Relaxed structures: ZrSi5C6

The amount of N in ZrSi5C6 was varied, by putting it in place of one C atom (site 4 of 4) in cells of 48 and 12 atoms. In each cell the atoms and the lattice relaxed.

N substituting for C (site 4 of 4) in ZrSi5C6 (R3), 4.17% N, relaxed in PBE (VASP):
{"group": "R3", "cell": {"a": 11.135, "c": 15.143}, "sites": [["C", "3a", 0, 0, 0.204], ["C", "3a", 0, 0, 0.8755], ["C", "9b", 0.0012, 0.5011, 0.2063], ["C", "9b", 0.0277, 0.1685, 0.0408], ["C", "9b", 0.028, 0.6686, 0.0415], ["C", "9b", 0.1426, 0.4746, 0.0427], ["C", "9b", 0.1659, 0.0273, 0.7077], ["C", "9b", 0.1666, 0.3336, 0.8638], ["C", "9b", 0.167, 0.833, 0.2094], ["N", "3a", 0, 0, 0.5349], ["Si", "3a", 0, 0, 0.0001], ["Si", "3a", 0, 0, 0.6644], ["Si", "9b", 0.0002, 0.1791, 0.4994], ["Si", "9b", 0.0008, 0.5012, 0.0009], ["Si", "9b", 0.0094, 0.6669, 0.1657], ["Si", "9b", 0.0095, 0.1677, 0.1647], ["Si", "9b", 0.1667, 0.8331, 0.995], ["Si", "9b", 0.167, 0.0097, 0.8327], ["Zr", "3a", 0, 0, 0.3471], ["Zr", "9b", 0.0001, 0.5006, 0.354]]}

N substituting for C (site 4 of 4) in ZrSi5C6 (R3), 16.7% N, relaxed in PBE (VASP):
12
Lattice="2.7826 4.8197 0 2.7826 -4.8197 0 -2.7826 -1.6066 -5.0519" pbc="T T T"
Si 2.783 -1.607 -5.045
Zr 0 -3.213 -4.771
C 1.067 -1.335 -4.424
C -1.689 -0.257 -4.424
C 0.622 1.592 -4.424
Si 0.999 -4.945 -2.558
Si 1 -1.482 -2.558
Si 0.783 1.607 -2.558
N 2.783 1.607 -1.998
C 2.783 -1.607 -1.932
C 0 0 -1.874
Si 2.783 1.607 -0.061
